Monoclinic YInGa2O6 from first principles

This crystal was built from ScInGa2O6 (Cm; itself made from Ga2O3 by substitution) by replacing Sc by Y.

We optimised the atoms and lattice with plane-wave PBE in VASP, keeping the symmetry. We then ran G0W0@PBE (VASP) on the result. For comparison we relaxed it with the machine-learned potential SevenNet-l3i5.

Computing times, on virtual CPUs of a shared server
Method | k-points | One run
PBE (VASP) | 7×4×7 | 2.8 min on 2 CPUs
G0W0@PBE (VASP) | 3×2×3 | 14 min on 16 CPUs
SevenNet-l3i5 | n/a | under 1 s on 1 CPU
One run is the wall time to compute the 10-atom cell from scratch, at fixed geometry with those k-points, plus any analysis of its bands, orbitals and charges, which differs between methods.

The G0W0@PBE gap is rough, as its k-mesh is coarse.

{"space_group": "Cm (No. 8)", "abc_angstrom": [12.394, 3.379, 6.148], "angles": [90, 96.95, 90], "sites": [["O", "2a", 0.4885, 0, 0.3386], ["O", "2a", 0.5292, 0, 0.8075], ["O", "2a", 0.168, 0, 0.5663], ["O", "2a", 0.8052, 0, 0.3707], ["O", "2a", 0.8412, 0, 0.849], ["O", "2a", 0.1255, 0, 0.1357], ["Y", "2a", 0.3588, 0, 0.617], ["Ga", "2a", 0.6488, 0, 0.3408], ["Ga", "2a", 0.1044, 0, 0.8246], ["In", "2a", 0.9305, 0, 0.1498]]}

At 0 K, SevenNet-l3i5 finds no imaginary vibration in a supercell of 20 atoms.

Band gap (eV): PBE gives 1.96, G0W0@PBE gives 3.30
Formation energy (eV/atom): PBE gives −2.116, SevenNet-l3i5 gives −2.103
Volume per atom (Å³): PBE gives 12.78, SevenNet-l3i5 gives 12.80
Bulk modulus (GPa): SevenNet-l3i5 gives 109
Harmonic-mean electron mass (m_e): PBE gives 0.268

In PBE the gap is direct; the valence edge is mainly O p; the conduction edge is mainly O s, Ga s and In s.